Computed properties of LaAlSc2O6 (P-3m1)

This crystal was built from LaYSc2O6 (P-3m1; itself made from YScO3 by substitution) by replacing Y by Al.

Method
The geometry is from PBEsol (VASP, 520 eV cutoff) under symmetry constraints. Single-point runs followed with r2SCAN (VASP). Values from the machine-learned potential SevenNet-0 follow a separate relaxation.

Computing times, on virtual CPUs of a shared server
Method | k-points | One run
PBEsol (VASP) | 10×10×3 | 2.9 min on 1 CPU
r2SCAN (VASP) | 10×10×3 | 7.6 min on 1 CPU
SevenNet-0 | n/a | under 1 s on 1 CPU
One run is the wall time to compute the 10-atom cell from scratch, at fixed geometry with those k-points, plus any analysis of its bands, orbitals and charges, which differs between methods.

A machine-learned potential finds that this structure, once disturbed, distorts and gains at least 214 meV per atom.

Properties
Property | PBEsol | SevenNet-0 | r2SCAN
Band gap (eV) | 3.03 | n/a | 3.56
Formation energy (eV/atom) | −3.156 | −3.112 | n/a
Volume per atom (Å³) | 12.96 | 13.34 | n/a
Harmonic-mean electron mass (m_e) | n/a | n/a | 0.859
Harmonic-mean hole mass (m_e) | 1.24 | n/a | 1.27

In PBEsol the gap is indirect; the valence edge is mainly O p; the conduction edge is mainly Sc d.

Stability
At 0 K, SevenNet-0 finds it unstable against strain.

Structure
data_LaAlSc2O6
_symmetry_space_group_name_H-M 'P-3m1'
_symmetry_Int_Tables_number 164
_cell_length_a 3.487
_cell_length_b 3.487
_cell_length_c 12.311
_cell_angle_alpha 90
_cell_angle_beta 90
_cell_angle_gamma 120
loop_
_atom_site_label
_atom_site_fract_x
_atom_site_fract_y
_atom_site_fract_z
O1 0.3333 0.6667 0.4358
O2 0.3333 0.6667 0.0982
O3 0 0 0.267
Sc1 0.3333 0.6667 0.2669
Al1 0 0 0.5
La1 0 0 0

La has 6 O at 2.35 Å; Sc has 5 O at 2.01 to 2.08 Å; Al has 6 O at 2.16 Å.